Relaxed structures: Hf2ZrTaS8

In Hf2ZrTaS8, one S atom in 16 (site 6 of 8) was replaced by N, As or Se. All runs used one cell of 24 atoms, in which the atoms and the lattice relaxed.

Hf2ZrTaS8 (Cm), relaxed in r2SCAN+D3(BJ):
{"group": "Cm", "cell": {"a": 24.275, "b": 3.562, "c": 6.19, "beta": 104.58}, "sites": [["Hf", "2a", 0.25, 0.5, 0.7499], ["Hf", "2a", 0.4999, 0.5, 0.9999], ["S", "2a", 0.0626, 0.5, 0.2258], ["S", "2a", 0.0631, 0, 0.7324], ["S", "2a", 0.188, 0, 0.5129], ["S", "2a", 0.1887, 0.5, 0.0293], ["S", "2a", 0.3113, 0.5, 0.4707], ["S", "2a", 0.3119, 0, 0.987], ["S", "2a", 0.4371, 0.5, 0.2686], ["S", "2a", 0.4372, 0, 0.7735], ["Ta", "2a", 0.25, 0, 0.2499], ["Zr", "2a", 0.0002, 0.5, 0.5002]]}

Hf2ZrTaS8 (Cm), relaxed in rVV10:
{"group": "Cm", "cell": {"a": 24.243, "b": 3.603, "c": 6.256, "beta": 104.79}, "sites": [["Hf", "2a", 0.0002, 0, 0.0002], ["Hf", "2a", 0.25, 0, 0.2501], ["S", "2a", 0.0637, 0.5, 0.228], ["S", "2a", 0.0638, 0, 0.7319], ["S", "2a", 0.1871, 0.5, 0.0123], ["S", "2a", 0.1876, 0, 0.5282], ["S", "2a", 0.3124, 0, 0.9717], ["S", "2a", 0.3129, 0.5, 0.4878], ["S", "2a", 0.436, 0.5, 0.267], ["S", "2a", 0.4365, 0, 0.773], ["Ta", "2a", 0.25, 0.5, 0.75], ["Zr", "2a", 0.4998, 0, 0.4998]]}

Hf2ZrTaS8 (Cm), relaxed in r2SCAN+rVV10:
{"group": "Cm", "cell": {"a": 24.314, "b": 3.565, "c": 6.194, "beta": 104.58}, "sites": [["Hf", "2a", 0.25, 0.5, 0.7499], ["Hf", "2a", 0.4999, 0.5, 0.9999], ["S", "2a", 0.0626, 0.5, 0.2258], ["S", "2a", 0.0631, 0, 0.7324], ["S", "2a", 0.1881, 0, 0.5129], ["S", "2a", 0.1887, 0.5, 0.0294], ["S", "2a", 0.3113, 0.5, 0.4706], ["S", "2a", 0.3119, 0, 0.987], ["S", "2a", 0.4371, 0.5, 0.2685], ["S", "2a", 0.4372, 0, 0.7735], ["Ta", "2a", 0.25, 0, 0.2499], ["Zr", "2a", 0.0002, 0.5, 0.5002]]}

Hf2ZrTaS8 (started in Cm), relaxed in HSE06+D3(BJ):
24
Lattice="0.0004 -7.0339 0.0002 -1.522 3.5169 5.9228 -11.7425 -1.7577 0.0656" pbc="T T T"
S -7.405 -7.033 0.1
Hf -11.734 -5.276 0.066
S -7.405 -3.517 0.1
Hf -11.735 -1.759 0.065
S -10.555 -7.033 1.419
S -10.555 -3.516 1.419
Hf -6.253 -5.275 1.514
Hf -6.253 -1.758 1.514
S -1.944 -3.517 1.589
S -1.944 0 1.589
S -5.1 -3.516 2.927
S -5.101 0.001 2.927
Zr -0.764 -5.276 2.958
Zr -0.764 -1.76 2.958
S -8.175 -5.275 3.164
S -8.176 -1.758 3.164
S -11.322 -5.274 4.395
S -11.322 -1.757 4.395
Ta -7.015 -3.516 4.475
Ta -7.015 0.001 4.475
S -2.701 -1.758 4.58
S -2.702 1.759 4.58
S -5.854 -1.758 5.785
S -5.854 1.759 5.785

N substituting for S (site 6 of 8) in Hf2ZrTaS8 (Cm), 1 in 16, relaxed in r2SCAN+D3(BJ):
24
Lattice="-0.0003 -7.1018 -0.0001 -1.5595 3.5509 5.9896 -12.1007 -1.776 0.0493" pbc="T T T"
S -7.533 -7.102 0.075
Hf -12.084 -5.327 0.058
Hf -12.1 -1.776 0.053
S -7.472 -3.551 0.177
S -10.919 -7.107 1.413
S -10.923 -3.547 1.412
Hf -6.388 -5.392 1.588
S -1.937 -3.552 1.61
Hf -6.387 -1.71 1.588
S -1.949 0.001 1.613
N -5.947 0 2.791
S -5.264 -3.551 2.96
Zr -12.869 -3.552 3.052
Zr -12.869 -0.001 3.053
S -8.364 -5.287 3.22
S -8.363 -1.815 3.22
Ta -7.079 0 4.324
S -11.709 -5.327 4.445
S -11.7 -1.776 4.441
Ta -7.174 -3.551 4.552
S -2.723 -1.769 4.639
S -2.722 1.769 4.638
S -6.048 -1.759 5.826
S -6.047 1.759 5.826

N substituting for S (site 6 of 8) in Hf2ZrTaS8 (Cm), 1 in 16, relaxed in rVV10:
24
Lattice="-0.0002 -7.1794 -0.0001 -1.5795 3.5897 6.0531 -12.0851 -1.7952 0.094" pbc="T T T"
Hf -0.001 0 0.004
S -7.545 -7.18 0.095
Hf -12.067 -5.385 0.103
S -7.487 -3.59 0.204
S -10.89 -7.185 1.477
S -10.894 -3.585 1.475
Hf -6.384 -5.447 1.625
S -1.96 -3.591 1.628
Hf -6.382 -1.733 1.625
S -1.975 0.001 1.632
N -5.934 0 2.841
S -5.244 -3.59 3.012
Zr -12.863 -3.59 3.129
Zr -12.864 0 3.129
S -8.388 -5.346 3.275
S -8.387 -1.834 3.275
Ta -7.08 0 4.389
S -11.691 -5.385 4.535
S -11.681 -1.795 4.532
Ta -7.179 -3.59 4.624
S -2.757 -1.787 4.685
S -2.756 1.788 4.684
S -6.036 -1.779 5.913
S -6.036 1.778 5.912

N substituting for S (site 6 of 8) in Hf2ZrTaS8 (Cm), 1 in 16, relaxed in r2SCAN+rVV10:
24
Lattice="-0.0002 -7.1053 -0.0001 -1.561 3.5527 5.993 -12.121 -1.7767 0.0468" pbc="T T T"
S -7.545 -7.106 0.073
Hf -12.104 -5.329 0.056
Hf -12.121 -1.777 0.051
S -7.484 -3.553 0.175
S -10.937 -7.11 1.412
S -10.941 -3.548 1.411
Hf -6.398 -5.395 1.588
S -1.939 -3.554 1.61
Hf -6.397 -1.711 1.588
S -1.952 0.001 1.613
N -5.957 0 2.791
S -5.273 -3.553 2.961
Zr -12.89 -3.553 3.051
Zr -12.889 0 3.052
S -8.377 -5.29 3.219
S -8.376 -1.816 3.219
Ta -7.091 0 4.324
S -11.728 -5.329 4.446
S -11.719 -1.777 4.443
Ta -7.185 -3.553 4.554
S -2.726 -1.77 4.641
S -2.725 1.77 4.641
S -6.057 -1.76 5.828
S -6.057 1.76 5.828

N substituting for S (site 6 of 8) in Hf2ZrTaS8 (Cm), 1 in 16, relaxed in HSE06+D3(BJ):
24
Lattice="-0.0001 -7.0201 0 -1.5377 3.51 5.9287 -11.6931 -1.7553 0.1107" pbc="T T T"
Hf -0.005 0 0.002
S -7.339 -7.021 0.095
Hf -11.672 -5.265 0.12
S -7.267 -3.51 0.194
S -10.503 -7.027 1.471
S -10.507 -3.503 1.468
Hf -6.168 -5.33 1.606
S -1.932 -3.511 1.594
Hf -6.166 -1.691 1.606
S -1.951 0.002 1.601
N -5.723 0 2.802
S -5.045 -3.511 2.975
Zr -12.449 -3.51 3.083
Zr -12.45 0 3.083
S -8.152 -5.227 3.206
S -8.151 -1.795 3.206
Ta -6.867 0 4.324
S -11.283 -5.266 4.462
Ta -6.972 -3.51 4.537
S -11.27 -1.754 4.457
S -2.71 -1.744 4.58
S -2.708 1.745 4.58
S -5.82 -1.741 5.802
S -5.819 1.74 5.802

As substituting for S (site 6 of 8) in Hf2ZrTaS8 (Cm), 1 in 16, relaxed in r2SCAN+D3(BJ):
24
Lattice="0.0002 -7.1595 0.0001 -1.5727 3.5797 6.0187 -12.1671 -1.7896 0.0579" pbc="T T T"
S -7.615 -7.159 0.094
Hf -12.158 -5.369 0.057
S -7.621 -3.579 0.141
S -11.001 -7.161 1.415
S -11.003 -3.578 1.415
Hf -6.528 -5.353 1.52
Hf -6.527 -1.805 1.52
S -1.944 -3.581 1.61
S -1.94 0.001 1.612
S -5.387 -3.579 2.961
Zr -0.785 -1.79 3.005
As -5.203 0 3.018
Zr -12.95 -7.159 3.064
S -8.419 -5.366 3.244
S -8.419 -1.793 3.244
Ta -7.194 0 4.433
S -11.797 -5.369 4.455
S -11.795 -1.79 4.455
Ta -7.251 -3.579 4.572
S -2.729 -1.787 4.658
S -2.728 1.787 4.658
S -6.155 -1.804 5.877
S -6.155 1.804 5.877
Hf -1.571 -3.58 6.015

As substituting for S (site 6 of 8) in Hf2ZrTaS8 (Cm), 1 in 16, relaxed in rVV10:
24
Lattice="0.0002 -7.2377 0 -1.5933 3.6188 6.0791 -12.1828 -1.8092 0.0962" pbc="T T T"
S -7.645 -7.238 0.112
Hf -12.169 -5.428 0.096
S -7.664 -3.618 0.17
S -10.999 -7.24 1.47
Hf -6.552 -5.408 1.55
S -11.002 -3.616 1.47
Hf -6.552 -1.829 1.55
S -1.967 -3.62 1.626
S -1.964 0.001 1.627
S -5.384 -3.619 3.008
Zr -12.972 -7.237 3.131
Zr -12.976 -3.619 3.13
As -5.18 0 3.079
S -8.464 -5.425 3.294
S -8.464 -1.812 3.294
S -11.807 -5.427 4.535
S -11.805 -1.81 4.535
Ta -7.221 0 4.479
Ta -7.263 -3.619 4.646
S -2.762 -1.806 4.7
S -2.761 1.805 4.699
S -6.164 -1.823 5.963
S -6.164 1.823 5.963
Hf -13.773 -5.429 6.171

As substituting for S (site 6 of 8) in Hf2ZrTaS8 (Cm), 1 in 16, relaxed in r2SCAN+rVV10:
24
Lattice="0.0001 -7.1639 0.0001 -1.5729 3.5819 6.0229 -12.1923 -1.7907 0.0519" pbc="T T T"
S -7.628 -7.164 0.09
Hf -12.185 -5.373 0.052
S -7.634 -3.582 0.138
S -11.025 -7.165 1.411
S -11.027 -3.581 1.411
Hf -6.539 -5.357 1.517
Hf -6.539 -1.807 1.517
S -1.948 -3.583 1.612
S -1.944 0.001 1.613
S -5.396 -3.582 2.96
Zr -0.786 -1.791 3.008
As -5.212 0 3.017
Zr -12.976 -7.164 3.061
S -8.432 -5.37 3.242
S -8.433 -1.793 3.242
Ta -7.205 0 4.432
S -11.821 -5.372 4.453
S -11.82 -1.792 4.453
Ta -7.263 -3.582 4.572
S -2.733 -1.788 4.662
S -2.732 1.788 4.662
S -6.165 -1.805 5.878
S -6.165 1.806 5.878
Hf -1.571 -3.582 6.02

As substituting for S (site 6 of 8) in Hf2ZrTaS8 (Cm), 1 in 16, relaxed in HSE06+D3(BJ):
24
Lattice="0.0002 -7.0662 0.0001 -1.552 3.5331 5.9409 -11.7623 -1.7662 0.1212" pbc="T T T"
S -7.419 -7.066 0.111
S -7.419 -3.533 0.158
S -10.587 -7.07 1.47
Hf -6.313 -5.286 1.536
S -10.59 -3.528 1.47
Hf -6.312 -1.779 1.536
S -1.949 -3.535 1.585
S -1.947 0.001 1.588
Zr -0.775 -5.299 2.964
S -5.16 -3.533 2.967
Zr -0.778 -1.767 2.963
As -4.978 0.001 3.032
S -8.212 -5.293 3.231
S -8.212 -1.772 3.231
Ta -6.976 0 4.42
S -11.376 -5.298 4.46
Ta -7.035 -3.533 4.542
S -11.372 -1.767 4.458
S -2.725 -1.759 4.581
S -2.724 1.759 4.581
S -5.918 -1.782 5.844
S -5.918 1.783 5.845
Hf -1.558 -3.534 5.934
Hf -13.305 -1.766 6.061

Se substituting for S (site 6 of 8) in Hf2ZrTaS8 (Cm), 1 in 16, relaxed in r2SCAN+D3(BJ):
24
Lattice="0.0001 -7.1382 0 -1.5494 3.5691 6.0055 -12.1914 -1.7845 0.0059" pbc="T T T"
Hf -12.177 -5.354 0.012
Hf -12.168 -1.785 0.014
S -7.641 -7.138 0.078
S -7.656 -3.569 0.072
S -11.008 -7.136 1.369
S -11.007 -3.572 1.37
Hf -6.517 -5.34 1.483
Hf -6.517 -1.798 1.483
S -1.936 -3.569 1.616
S -1.929 0 1.614
S -5.378 -3.569 2.915
Zr -12.959 -3.569 3.013
Zr -12.959 0 3.012
Se -5.207 0 2.95
S -8.419 -5.361 3.181
S -8.419 -1.777 3.181
S -11.786 -5.354 4.398
S -11.791 -1.785 4.399
Ta -7.282 -3.569 4.495
Ta -7.282 0 4.519
S -2.704 -1.789 4.662
S -2.704 1.788 4.662
S -6.138 -1.79 5.823
S -6.138 1.79 5.823

Se substituting for S (site 6 of 8) in Hf2ZrTaS8 (Cm), 1 in 16, relaxed in rVV10:
24
Lattice="0.0001 -7.2194 0 -1.5676 3.6097 6.0694 -12.1961 -1.8047 0.0416" pbc="T T T"
Hf -12.181 -5.415 0.049
S -7.664 -7.219 0.097
S -7.681 -3.61 0.091
Hf -12.171 -1.805 0.051
S -10.998 -7.217 1.423
S -10.998 -3.612 1.424
Hf -6.527 -5.4 1.515
Hf -6.528 -1.819 1.516
S -1.961 -3.61 1.634
S -1.952 0 1.631
S -5.369 -3.609 2.963
Se -5.187 0 3.001
Zr -12.975 -3.61 3.08
Zr -12.974 0.001 3.08
S -8.454 -5.422 3.231
S -8.454 -1.797 3.231
S -11.785 -5.415 4.477
S -11.791 -1.805 4.479
Ta -7.297 -3.61 4.561
Ta -7.298 0.001 4.584
S -2.736 -1.81 4.71
S -2.736 1.809 4.71
S -6.136 -1.81 5.905
S -6.136 1.811 5.905

Se substituting for S (site 6 of 8) in Hf2ZrTaS8 (Cm), 1 in 16, relaxed in r2SCAN+rVV10:
24
Lattice="0 -7.143 0 -1.5509 3.5715 6.0094 -12.2161 -1.7857 0.0025" pbc="T T T"
Hf -12.203 -5.357 0.009
Hf -12.194 -1.786 0.011
S -7.654 -7.143 0.076
S -7.669 -3.572 0.07
S -11.031 -7.141 1.367
S -11.031 -3.574 1.367
Hf -6.529 -5.344 1.483
Hf -6.529 -1.799 1.483
S -1.94 -3.571 1.616
S -1.932 0 1.614
S -5.389 -3.571 2.915
Zr -12.985 -3.572 3.011
Zr -12.986 0 3.011
Se -5.218 0 2.95
S -8.433 -5.365 3.182
S -8.434 -1.778 3.182
S -11.81 -5.357 4.397
S -11.815 -1.786 4.399
Ta -7.295 -3.572 4.496
Ta -7.294 0 4.521
S -2.708 -1.79 4.665
S -2.708 1.79 4.665
S -6.149 -1.791 5.825
S -6.149 1.791 5.825

Se substituting for S (site 6 of 8) in Hf2ZrTaS8 (Cm), 1 in 16, relaxed in HSE06+D3(BJ):
24
Lattice="0 -7.0451 0 -1.5267 3.5225 5.9333 -11.7906 -1.7613 0.0631" pbc="T T T"
S -7.446 -7.045 0.09
Hf -11.778 -5.284 0.07
S -7.461 -3.523 0.086
Hf -11.765 -1.761 0.072
S -10.598 -7.042 1.423
S -10.598 -3.526 1.423
Hf -6.309 -5.271 1.495
Hf -6.31 -1.774 1.495
S -1.941 -3.523 1.594
S -1.931 0 1.59
S -5.153 -3.522 2.921
Zr -12.552 -3.523 3.032
Zr -12.552 0.001 3.032
Se -4.991 0 2.953
S -8.212 -5.29 3.167
S -8.213 -1.755 3.167
S -11.365 -5.284 4.399
S -11.372 -1.761 4.401
Ta -7.059 -3.523 4.472
Ta -7.062 0 4.493
S -2.694 -1.767 4.596
S -2.694 1.767 4.596
S -5.903 -1.767 5.791
S -5.903 1.767 5.791
